Relaxed structures: TiMoSe4

Superlattices of TiMoSe4 and TiWSe4 were built with (0001) interfaces. Each has n planes of Mo and then n of W, and n was varied. Each stands free: its atoms and lattice relaxed, so the two kinds of layer share one in-plane lattice. The two pure crystals are given unstrained, in the same structure.

Ti2MoWSe8 (P-6m2), 1 + 1 superlattice, relaxed in rev-vdW-DF2 (VASP):
{"group": "P-6m2", "cell": {"a": 3.381, "c": 25.69}, "sites": [["Mo", "1f", "2/3", "1/3", 0.5], ["Se", "2h", "1/3", "2/3", 0.0645], ["Se", "2h", "1/3", "2/3", 0.4358], ["Se", "2i", "2/3", "1/3", 0.1865], ["Se", "2i", "2/3", "1/3", 0.3143], ["Ti", "2h", "1/3", "2/3", 0.2504], ["W", "1e", "2/3", "1/3", 0]]}

Ti2MoWSe8 (P-6m2), 2 + 2 superlattice, relaxed in r2SCAN+D3(BJ) (VASP):
{"group": "P-6m2", "cell": {"a": 3.384, "c": 51.361}, "sites": [["Mo", "2i", "2/3", "1/3", 0.3753], ["Se", "2h", "1/3", "2/3", 0.0934], ["Se", "2h", "1/3", "2/3", 0.1571], ["Se", "2h", "1/3", "2/3", 0.3436], ["Se", "2h", "1/3", "2/3", 0.407], ["Se", "2i", "2/3", "1/3", 0.0316], ["Se", "2i", "2/3", "1/3", 0.2188], ["Se", "2i", "2/3", "1/3", 0.2821], ["Se", "2i", "2/3", "1/3", 0.4684], ["Ti", "1c", "1/3", "2/3", 0], ["Ti", "1d", "1/3", "2/3", 0.5], ["Ti", "2h", "1/3", "2/3", 0.2505], ["W", "2i", "2/3", "1/3", 0.1253]]}

Ti2MoWSe8 (P-6m2), 2 + 2 superlattice, relaxed in rev-vdW-DF2 (VASP):
{"group": "P-6m2", "cell": {"a": 3.381, "c": 51.274}, "sites": [["Mo", "2i", "2/3", "1/3", 0.3753], ["Se", "2h", "1/3", "2/3", 0.093], ["Se", "2h", "1/3", "2/3", 0.1576], ["Se", "2h", "1/3", "2/3", 0.3432], ["Se", "2h", "1/3", "2/3", 0.4075], ["Se", "2i", "2/3", "1/3", 0.032], ["Se", "2i", "2/3", "1/3", 0.2185], ["Se", "2i", "2/3", "1/3", 0.2825], ["Se", "2i", "2/3", "1/3", 0.468], ["Ti", "1c", "1/3", "2/3", 0], ["Ti", "1d", "1/3", "2/3", 0.5], ["Ti", "2h", "1/3", "2/3", 0.2505], ["W", "2i", "2/3", "1/3", 0.1253]]}

TiWSe4 (P-6m2), relaxed in r2SCAN+D3(BJ) (VASP):
{"group": "P-6m2", "cell": {"a": 3.381, "c": 12.864}, "sites": [["Se", "2h", "1/3", "2/3", 0.3738], ["Se", "2i", "2/3", "1/3", 0.1271], ["Ti", "1f", "2/3", "1/3", 0.5], ["W", "1c", "1/3", "2/3", 0]]}
